Relaxed structures: VNiSi

One point defect at a time was put into VNiSi: Ni-on-V antisite; Ni vacancy; V interstitial. The perfect cell has 24 atoms. Its lattice was held, and the atoms relaxed.

A neutral Ni-on-V antisite in VNiSi (F-43m), 24-atom cell, spin-polarized, relaxed in PBE (VASP):
{"group": "F-43m", "cell": {"a": 10.963}, "sites": [["Ni", "4d", 0.25, 0.25, 0.75], ["Ni", "16e", 0.1198, 0.1198, 0.6198], ["Ni", "16e", 0.1257, 0.1257, 0.1257], ["Si", "4a", 0, 0, 0], ["Si", "4b", 0, 0, 0.5], ["Si", "24g", 0.0074, 0.25, 0.75], ["V", "4c", 0.25, 0.25, 0.25], ["V", "24f", 0, 0, 0.2497]]}

A neutral Ni vacancy in VNiSi (F-43m), 24-atom cell, relaxed in PBE (VASP):
{"group": "F-43m", "cell": {"a": 10.963}, "sites": [["Ni", "4b", 0, 0, 0.5], ["Ni", "24g", 0.0006, 0.25, 0.75], ["Si", "16e", 0.1292, 0.1292, 0.3708], ["Si", "16e", 0.1319, 0.1319, 0.8681], ["V", "16e", 0.0925, 0.0925, 0.0925], ["V", "16e", 0.1219, 0.1219, 0.6219]]}

A neutral V interstitial in VNiSi (F-43m), 24-atom cell, spin-polarized, relaxed in PBE (VASP):
{"group": "F-43m", "cell": {"a": 10.963}, "sites": [["Ni", "4a", 0, 0, 0], ["Ni", "4b", 0, 0, 0.5], ["Ni", "24g", 0.0032, 0.25, 0.75], ["Si", "16e", 0.121, 0.121, 0.879], ["Si", "16e", 0.1272, 0.1272, 0.3728], ["V", "4d", 0.25, 0.25, 0.75], ["V", "16e", 0.1201, 0.1201, 0.6201], ["V", "16e", 0.1261, 0.1261, 0.1261]]}
